Relaxed structures: NpSi3

Biaxial strain was applied to NpSi3 in the (001) plane. Positive strain is tensile. The atoms and the rest of the lattice relaxed, so that the only stress is the imposed one.

NpSi3 (P4/mmm), spin-polarized, relaxed in PBEsol (VASP):
{"group": "P4/mmm", "cell": {"a": 3.975, "c": 3.923}, "sites": [["Np", "1a", 0, 0, 0], ["Si", "1c", 0.5, 0.5, 0], ["Si", "2e", 0, 0.5, 0.5]]}

NpSi3 (P4/mmm), spin-polarized, relaxed in PBEsol+D3(BJ) (our DFT code):
{"group": "P4/mmm", "cell": {"a": 3.912, "c": 3.864}, "sites": [["Np", "1a", 0, 0, 0], ["Si", "1c", 0.5, 0.5, 0], ["Si", "2e", 0, 0.5, 0.5]]}

NpSi3 (P4/mmm), spin-polarized, relaxed in r2SCAN (our DFT code):
{"group": "P4/mmm", "cell": {"a": 4.064, "c": 3.975}, "sites": [["Np", "1a", 0, 0, 0], ["Si", "1c", 0.5, 0.5, 0], ["Si", "2e", 0, 0.5, 0.5]]}

NpSi3 (P4/mmm), spin-polarized, relaxed in OFR2 (VASP):
{"group": "P4/mmm", "cell": {"a": 4.008, "c": 3.931}, "sites": [["Np", "1a", 0, 0, 0], ["Si", "1c", 0.5, 0.5, 0], ["Si", "2e", 0, 0.5, 0.5]]}

NpSi3 (P4/mmm), spin-polarized, relaxed in HSE06 (our DFT code):
{"group": "P4/mmm", "cell": {"a": 4.089, "c": 4.007}, "sites": [["Np", "1a", 0, 0, 0], ["Si", "1c", 0.5, 0.5, 0], ["Si", "2e", 0, 0.5, 0.5]]}

NpSi3 (P4/mmm), +0.8% biaxial strain in the (001) plane, spin-polarized, relaxed in PBEsol (VASP):
{"group": "P4/mmm", "cell": {"a": 4.007, "c": 3.91}, "sites": [["Np", "1a", 0, 0, 0], ["Si", "1c", 0.5, 0.5, 0], ["Si", "2e", 0, 0.5, 0.5]]}

NpSi3 (P4/mmm), +0.8% biaxial strain in the (001) plane, spin-polarized, relaxed in PBEsol+D3(BJ) (our DFT code):
{"group": "P4/mmm", "cell": {"a": 3.943, "c": 3.851}, "sites": [["Np", "1a", 0, 0, 0], ["Si", "1c", 0.5, 0.5, 0], ["Si", "2e", 0, 0.5, 0.5]]}

NpSi3 (P4/mmm), +0.8% biaxial strain in the (001) plane, spin-polarized, relaxed in r2SCAN (our DFT code):
{"group": "P4/mmm", "cell": {"a": 4.096, "c": 3.963}, "sites": [["Np", "1a", 0, 0, 0], ["Si", "1c", 0.5, 0.5, 0], ["Si", "2e", 0, 0.5, 0.5]]}

NpSi3 (P4/mmm), +0.8% biaxial strain in the (001) plane, spin-polarized, relaxed in HSE06 (our DFT code):
{"group": "P4/mmm", "cell": {"a": 4.122, "c": 3.993}, "sites": [["Np", "1a", 0, 0, 0], ["Si", "1c", 0.5, 0.5, 0], ["Si", "2e", 0, 0.5, 0.5]]}

NpSi3 (P4/mmm), +1.6% biaxial strain in the (001) plane, spin-polarized, relaxed in PBEsol (VASP):
{"group": "P4/mmm", "cell": {"a": 4.038, "c": 3.894}, "sites": [["Np", "1a", 0, 0, 0], ["Si", "1c", 0.5, 0.5, 0], ["Si", "2e", 0, 0.5, 0.5]]}

NpSi3 (P4/mmm), +1.6% biaxial strain in the (001) plane, spin-polarized, relaxed in PBEsol+D3(BJ) (our DFT code):
{"group": "P4/mmm", "cell": {"a": 3.974, "c": 3.837}, "sites": [["Np", "1a", 0, 0, 0], ["Si", "1c", 0.5, 0.5, 0], ["Si", "2e", 0, 0.5, 0.5]]}

NpSi3 (P4/mmm), +1.6% biaxial strain in the (001) plane, spin-polarized, relaxed in r2SCAN (our DFT code):
{"group": "P4/mmm", "cell": {"a": 4.129, "c": 3.951}, "sites": [["Np", "1a", 0, 0, 0], ["Si", "1c", 0.5, 0.5, 0], ["Si", "2e", 0, 0.5, 0.5]]}

NpSi3 (P4/mmm), +1.6% biaxial strain in the (001) plane, spin-polarized, relaxed in HSE06 (our DFT code):
{"group": "P4/mmm", "cell": {"a": 4.155, "c": 3.965}, "sites": [["Np", "1a", 0, 0, 0], ["Si", "1c", 0.5, 0.5, 0], ["Si", "2e", 0, 0.5, 0.5]]}

NpSi3 (P4/mmm), +2.4% biaxial strain in the (001) plane, spin-polarized, relaxed in PBEsol (VASP):
{"group": "P4/mmm", "cell": {"a": 4.07, "c": 3.881}, "sites": [["Np", "1a", 0, 0, 0], ["Si", "1c", 0.5, 0.5, 0], ["Si", "2e", 0, 0.5, 0.5]]}

NpSi3 (P4/mmm), +2.4% biaxial strain in the (001) plane, spin-polarized, relaxed in PBEsol+D3(BJ) (our DFT code):
{"group": "P4/mmm", "cell": {"a": 4.006, "c": 3.824}, "sites": [["Np", "1a", 0, 0, 0], ["Si", "1c", 0.5, 0.5, 0], ["Si", "2e", 0, 0.5, 0.5]]}

NpSi3 (P4/mmm), +2.4% biaxial strain in the (001) plane, spin-polarized, relaxed in r2SCAN (our DFT code):
{"group": "P4/mmm", "cell": {"a": 4.161, "c": 3.94}, "sites": [["Np", "1a", 0, 0, 0], ["Si", "1c", 0.5, 0.5, 0], ["Si", "2e", 0, 0.5, 0.5]]}

NpSi3 (P4/mmm), +2.4% biaxial strain in the (001) plane, spin-polarized, relaxed in OFR2 (VASP):
{"group": "P4/mmm", "cell": {"a": 4.103, "c": 3.887}, "sites": [["Np", "1a", 0, 0, 0], ["Si", "1c", 0.5, 0.5, 0], ["Si", "2e", 0, 0.5, 0.5]]}

NpSi3 (P4/mmm), +2.4% biaxial strain in the (001) plane, spin-polarized, relaxed in HSE06 (our DFT code):
{"group": "P4/mmm", "cell": {"a": 4.187, "c": 3.936}, "sites": [["Np", "1a", 0, 0, 0], ["Si", "1c", 0.5, 0.5, 0], ["Si", "2e", 0, 0.5, 0.5]]}

NpSi3 (P4/mmm), +2.4% biaxial strain in the (001) plane, other dimensions held, spin-polarized, relaxed in PBEsol (VASP):
{"group": "P4/mmm", "cell": {"a": 4.07, "c": 3.923}, "sites": [["Np", "1a", 0, 0, 0], ["Si", "1c", 0.5, 0.5, 0], ["Si", "2e", 0, 0.5, 0.5]]}

NpSi3 (P4/mmm), +2.4% biaxial strain in the (001) plane, other dimensions held, spin-polarized, relaxed in PBEsol+D3(BJ) (our DFT code):
{"group": "P4/mmm", "cell": {"a": 4.006, "c": 3.864}, "sites": [["Np", "1a", 0, 0, 0], ["Si", "1c", 0.5, 0.5, 0], ["Si", "2e", 0, 0.5, 0.5]]}

NpSi3 (P4/mmm), +2.4% biaxial strain in the (001) plane, other dimensions held, spin-polarized, relaxed in r2SCAN (our DFT code):
{"group": "P4/mmm", "cell": {"a": 4.161, "c": 3.975}, "sites": [["Np", "1a", 0, 0, 0], ["Si", "1c", 0.5, 0.5, 0], ["Si", "2e", 0, 0.5, 0.5]]}

NpSi3 (P4/mmm), +2.4% biaxial strain in the (001) plane, other dimensions held, spin-polarized, relaxed in HSE06 (our DFT code):
{"group": "P4/mmm", "cell": {"a": 4.187, "c": 4.008}, "sites": [["Np", "1a", 0, 0, 0], ["Si", "1c", 0.5, 0.5, 0], ["Si", "2e", 0, 0.5, 0.5]]}
